Relaxed structures: BeZnS2

One point defect at a time was put into BeZnS2: Be vacancy; S vacancy; Zn vacancy. The perfect cell has 32 atoms. Its lattice was held, and the atoms relaxed.

A neutral Be vacancy in BeZnS2 (I-42d), 32-atom cell, spin-polarized, relaxed in r2SCAN (VASP):
{"group": "I-4", "cell": {"a": 7.285, "c": 20.269}, "sites": [["Be", "2b", 0, 0, 0.5], ["Be", "2c", 0, 0.5, 0.25], ["Be", "2d", 0, 0.5, 0.75], ["Be", "8g", 0.2479, 0.2507, 0.6245], ["S", "8g", 0.0154, 0.265, 0.6885], ["S", "8g", 0.0156, 0.7667, 0.4374], ["S", "8g", 0.0177, 0.2678, 0.1871], ["S", "8g", 0.0179, 0.7607, 0.9358], ["Zn", "4e", 0, 0, 0.2486], ["Zn", "4f", 0, 0.5, 0.5008], ["Zn", "8g", 0.247, 0.2494, 0.8757]]}

A neutral Be vacancy in BeZnS2 (I-42d), 32-atom cell, spin-polarized, relaxed in PBEsol (VASP) (doubtful):
{"group": "I-4", "cell": {"a": 7.241, "c": 20.144}, "sites": [["Be", "2b", 0, 0, 0.5], ["Be", "2c", 0, 0.5, 0.25], ["Be", "2d", 0, 0.5, 0.75], ["Be", "8g", 0.2482, 0.7486, 0.8757], ["S", "8g", 0.0164, 0.2655, 0.6883], ["S", "8g", 0.0164, 0.7663, 0.4377], ["S", "8g", 0.0174, 0.7675, 0.9363], ["S", "8g", 0.018, 0.2683, 0.1872], ["Zn", "4e", 0, 0, 0.2487], ["Zn", "4f", 0, 0.5, 0.5022], ["Zn", "8g", 0.2469, 0.2498, 0.8759]]}

A neutral S vacancy in BeZnS2 (I-42d), 32-atom cell, relaxed in r2SCAN (VASP):
{"group": "C2", "cell": {"a": 10.303, "b": 10.303, "c": 11.369, "beta": 116.95}, "sites": [["Be", "4c", 0.0517, 0.4379, 0.8694], ["Be", "4c", 0.0659, 0.9422, 0.8772], ["Be", "4c", 0.0664, 0.1911, 0.3733], ["Be", "4c", 0.0798, 0.6713, 0.3532], ["S", "2a", 0, 0.0501, 0], ["S", "2a", 0, 0.5486, 0], ["S", "2b", 0, 0.296, 0.5], ["S", "4c", 0.1039, 0.0628, 0.7469], ["S", "4c", 0.1063, 0.5657, 0.7493], ["S", "4c", 0.1109, 0.8164, 0.247], ["S", "4c", 0.1278, 0.3198, 0.2626], ["S", "4c", 0.2446, 0.3327, 0.9963], ["S", "4c", 0.2481, 0.0795, 0.5014], ["Zn", "4c", 0.1289, 0.916, 0.5886], ["Zn", "4c", 0.183, 0.4406, 0.62], ["Zn", "4c", 0.1872, 0.1934, 0.1263], ["Zn", "4c", 0.194, 0.6858, 0.1248]]}

A neutral S vacancy in BeZnS2 (I-42d), 32-atom cell, relaxed in PBEsol (VASP):
{"group": "C2", "cell": {"a": 10.24, "b": 10.24, "c": 11.298, "beta": 116.95}, "sites": [["Be", "4c", 0.0515, 0.4383, 0.8686], ["Be", "4c", 0.0659, 0.1902, 0.3735], ["Be", "4c", 0.0665, 0.9417, 0.8775], ["Be", "4c", 0.0776, 0.6758, 0.358], ["S", "2a", 0, 0.0496, 0], ["S", "2a", 0, 0.548, 0], ["S", "2b", 0, 0.2952, 0.5], ["S", "4c", 0.1043, 0.0616, 0.746], ["S", "4c", 0.1062, 0.5662, 0.7488], ["S", "4c", 0.1098, 0.8171, 0.2469], ["S", "4c", 0.1276, 0.3197, 0.2635], ["S", "4c", 0.244, 0.3327, 0.9955], ["S", "4c", 0.2472, 0.0787, 0.5017], ["Zn", "4c", 0.1311, 0.9149, 0.5895], ["Zn", "4c", 0.1834, 0.4404, 0.6205], ["Zn", "4c", 0.1868, 0.1931, 0.1267], ["Zn", "4c", 0.1931, 0.6857, 0.1258]]}

A neutral Zn vacancy in BeZnS2 (I-42d), 32-atom cell, spin-polarized, relaxed in r2SCAN (VASP):
{"group": "I-4", "cell": {"a": 7.285, "c": 20.269}, "sites": [["Be", "4e", 0, 0, 0.2518], ["Be", "4f", 0, 0.5, 0.5054], ["Be", "8g", 0.2435, 0.75, 0.1256], ["S", "8g", 0.0144, 0.7691, 0.1893], ["S", "8g", 0.017, 0.2638, 0.9361], ["S", "8g", 0.0173, 0.289, 0.4354], ["S", "8g", 0.0186, 0.7667, 0.6864], ["Zn", "2a", 0, 0, 0], ["Zn", "2c", 0, 0.5, 0.25], ["Zn", "2d", 0, 0.5, 0.75], ["Zn", "8g", 0.248, 0.7499, 0.3751]]}

A neutral Zn vacancy in BeZnS2 (I-42d), 32-atom cell, spin-polarized, relaxed in PBEsol (VASP) (doubtful):
{"group": "I-4", "cell": {"a": 7.241, "c": 20.144}, "sites": [["Be", "4e", 0, 0, 0.2506], ["Be", "4f", 0, 0.5, 0.5034], ["Be", "8g", 0.2468, 0.7469, 0.124], ["S", "8g", 0.015, 0.7674, 0.1879], ["S", "8g", 0.017, 0.2651, 0.9363], ["S", "8g", 0.0174, 0.2767, 0.4383], ["S", "8g", 0.0187, 0.7674, 0.687], ["Zn", "2a", 0, 0, 0], ["Zn", "2c", 0, 0.5, 0.25], ["Zn", "2d", 0, 0.5, 0.75], ["Zn", "8g", 0.2452, 0.7515, 0.3764]]}
